Relaxed structures: Ge2TeSe

In Ge2TeSe, one Te atom in 8 (site 2 of 2) was replaced by I or Bi. All runs used one cell of 32 atoms, in which the atoms and the lattice relaxed.

I substituting for Te (site 2 of 2) in Ge2TeSe (R3m), 1 in 8, relaxed in PBEsol (GPAW):
{"group": "R3m", "cell": {"a": 8.098, "c": 40.684}, "sites": [["Ge", "3a", 0, 0, 0.2502], ["Ge", "3a", 0, 0, 0.5059], ["Ge", "3a", 0, 0, 0.751], ["Ge", "3a", 0, 0, 0.9955], ["Ge", "9b", 0.0035, 0.5017, 0.7518], ["Ge", "9b", 0.1682, 0.3363, 0.8392], ["Ge", "9b", 0.1726, 0.3453, 0.5828], ["Ge", "9b", 0.1778, 0.3557, 0.326], ["I", "3a", 0, 0, 0.3663], ["Se", "3a", 0, 0, 0.6169], ["Se", "3a", 0, 0, 0.8724], ["Se", "9b", 0.0008, 0.5004, 0.8718], ["Se", "9b", 0.0018, 0.5009, 0.6163], ["Te", "3a", 0, 0, 0.1237], ["Te", "9b", 0.0009, 0.5004, 0.3671], ["Te", "9b", 0.167, 0.3339, 0.4563]]}

Bi substituting for Te (site 2 of 2) in Ge2TeSe (R3m), 1 in 8, relaxed in PBEsol (GPAW):
{"group": "R3m", "cell": {"a": 8.049, "c": 40.736}, "sites": [["Bi", "3a", 0, 0, 0.1311], ["Ge", "3a", 0, 0, 0.2494], ["Ge", "3a", 0, 0, 0.5047], ["Ge", "3a", 0, 0, 0.7493], ["Ge", "3a", 0, 0, 0.9943], ["Ge", "9b", 0.0008, 0.5004, 0.995], ["Ge", "9b", 0.0025, 0.5013, 0.7497], ["Ge", "9b", 0.1672, 0.3343, 0.5832], ["Ge", "9b", 0.1677, 0.3354, 0.8372], ["Se", "3a", 0, 0, 0.6292], ["Se", "3a", 0, 0, 0.8841], ["Se", "9b", 0.167, 0.3339, 0.9621], ["Se", "9b", 0.1677, 0.3353, 0.2173], ["Te", "3a", 0, 0, 0.377], ["Te", "9b", 0.0006, 0.5003, 0.3775], ["Te", "9b", 0.1671, 0.3343, 0.4663]]}
